Relaxed structures: ScIrCoIn

One point defect at a time was put into ScIrCoIn: In-on-Sc antisite; Sc-on-In antisite. The perfect cell has 32 atoms. Its lattice was held, and the atoms relaxed.

ScIrCoIn (F-43m), relaxed in PBEsol+SOC (our DFT code):
{"group": "F-43m", "cell": {"a": 6.274}, "sites": [["Co", "4d", 0.25, 0.25, 0.75], ["In", "4b", 0, 0, 0.5], ["Ir", "4c", 0.25, 0.25, 0.25], ["Sc", "4a", 0, 0, 0]]}

ScIrCoIn (F-43m), relaxed in r2SCAN+SOC (our DFT code):
{"group": "F-43m", "cell": {"a": 6.312}, "sites": [["Co", "4d", 0.25, 0.25, 0.75], ["In", "4b", 0, 0, 0.5], ["Ir", "4c", 0.25, 0.25, 0.25], ["Sc", "4a", 0, 0, 0]]}

A neutral In-on-Sc antisite in ScIrCoIn (F-43m), 32-atom cell, relaxed in r2SCAN (our DFT code):
{"group": "F-43m", "cell": {"a": 12.624}, "sites": [["Co", "16e", 0.124, 0.124, 0.124], ["Co", "16e", 0.1248, 0.1248, 0.6248], ["In", "4a", 0, 0, 0], ["In", "4c", 0.25, 0.25, 0.25], ["In", "4d", 0.25, 0.25, 0.75], ["In", "24f", 0, 0, 0.252], ["Ir", "16e", 0.1244, 0.1244, 0.8756], ["Ir", "16e", 0.125, 0.125, 0.375], ["Sc", "4b", 0, 0, 0.5], ["Sc", "24g", 0.0002, 0.25, 0.75]]}

A neutral In-on-Sc antisite in ScIrCoIn (F-43m), 32-atom cell, relaxed in PBEsol (VASP):
{"group": "F-43m", "cell": {"a": 12.554}, "sites": [["Co", "16e", 0.1238, 0.1238, 0.1238], ["Co", "16e", 0.1249, 0.1249, 0.6249], ["In", "4a", 0, 0, 0], ["In", "4c", 0.25, 0.25, 0.25], ["In", "4d", 0.25, 0.25, 0.75], ["In", "24f", 0, 0, 0.2521], ["Ir", "16e", 0.1244, 0.1244, 0.8756], ["Ir", "16e", 0.1251, 0.1251, 0.3749], ["Sc", "4b", 0, 0, 0.5], ["Sc", "24g", 0.0002, 0.25, 0.75]]}

A neutral In-on-Sc antisite in ScIrCoIn (F-43m), 32-atom cell, relaxed in PBEsol+SOC (our DFT code):
{"group": "F-43m", "cell": {"a": 12.549}, "sites": [["Co", "16e", 0.1238, 0.1238, 0.1238], ["Co", "16e", 0.1249, 0.1249, 0.6249], ["In", "4a", 0, 0, 0], ["In", "4c", 0.25, 0.25, 0.25], ["In", "4d", 0.25, 0.25, 0.75], ["In", "24f", 0, 0, 0.2522], ["Ir", "16e", 0.1244, 0.1244, 0.8756], ["Ir", "16e", 0.1251, 0.1251, 0.3749], ["Sc", "4b", 0, 0, 0.5], ["Sc", "24g", 0.0002, 0.25, 0.75]]}

A neutral In-on-Sc antisite in ScIrCoIn (F-43m), 32-atom cell, relaxed in r2SCAN+SOC (our DFT code):
{"group": "F-43m", "cell": {"a": 12.625}, "sites": [["Co", "16e", 0.124, 0.124, 0.124], ["Co", "16e", 0.1248, 0.1248, 0.6248], ["In", "4a", 0, 0, 0], ["In", "4c", 0.25, 0.25, 0.25], ["In", "4d", 0.25, 0.25, 0.75], ["In", "24f", 0, 0, 0.252], ["Ir", "16e", 0.1244, 0.1244, 0.8756], ["Ir", "16e", 0.125, 0.125, 0.375], ["Sc", "4b", 0, 0, 0.5], ["Sc", "24g", 0.0002, 0.25, 0.75]]}

A neutral Sc-on-In antisite in ScIrCoIn (F-43m), 32-atom cell, relaxed in r2SCAN (our DFT code):
{"group": "F-43m", "cell": {"a": 12.624}, "sites": [["Co", "16e", 0.1249, 0.1249, 0.1249], ["Co", "16e", 0.1266, 0.1266, 0.6266], ["In", "4c", 0.25, 0.25, 0.25], ["In", "24f", 0, 0, 0.2496], ["Ir", "16e", 0.1247, 0.1247, 0.3753], ["Ir", "16e", 0.1274, 0.1274, 0.8726], ["Sc", "4a", 0, 0, 0], ["Sc", "4b", 0, 0, 0.5], ["Sc", "4d", 0.25, 0.25, 0.75], ["Sc", "24g", 0.0022, 0.25, 0.25]]}

A neutral Sc-on-In antisite in ScIrCoIn (F-43m), 32-atom cell, relaxed in PBEsol (VASP):
{"group": "F-43m", "cell": {"a": 12.554}, "sites": [["Co", "16e", 0.1249, 0.1249, 0.1249], ["Co", "16e", 0.1266, 0.1266, 0.6266], ["In", "4c", 0.25, 0.25, 0.25], ["In", "24f", 0, 0, 0.2496], ["Ir", "16e", 0.1246, 0.1246, 0.3754], ["Ir", "16e", 0.1275, 0.1275, 0.8725], ["Sc", "4a", 0, 0, 0], ["Sc", "4b", 0, 0, 0.5], ["Sc", "4d", 0.25, 0.25, 0.75], ["Sc", "24g", 0.0022, 0.25, 0.25]]}

A neutral Sc-on-In antisite in ScIrCoIn (F-43m), 32-atom cell, relaxed in PBEsol+SOC (our DFT code):
{"group": "F-43m", "cell": {"a": 12.549}, "sites": [["Co", "16e", 0.1249, 0.1249, 0.1249], ["Co", "16e", 0.1266, 0.1266, 0.6266], ["In", "4c", 0.25, 0.25, 0.25], ["In", "24f", 0, 0, 0.2496], ["Ir", "16e", 0.1246, 0.1246, 0.3754], ["Ir", "16e", 0.1274, 0.1274, 0.8726], ["Sc", "4a", 0, 0, 0], ["Sc", "4b", 0, 0, 0.5], ["Sc", "4d", 0.25, 0.25, 0.75], ["Sc", "24g", 0.0022, 0.25, 0.25]]}

A neutral Sc-on-In antisite in ScIrCoIn (F-43m), 32-atom cell, relaxed in r2SCAN+SOC (our DFT code):
{"group": "F-43m", "cell": {"a": 12.625}, "sites": [["Co", "16e", 0.1249, 0.1249, 0.1249], ["Co", "16e", 0.1266, 0.1266, 0.6266], ["In", "4c", 0.25, 0.25, 0.25], ["In", "24f", 0, 0, 0.2496], ["Ir", "16e", 0.1247, 0.1247, 0.3753], ["Ir", "16e", 0.1273, 0.1273, 0.8727], ["Sc", "4a", 0, 0, 0], ["Sc", "4b", 0, 0, 0.5], ["Sc", "4d", 0.25, 0.25, 0.75], ["Sc", "24g", 0.0022, 0.25, 0.25]]}
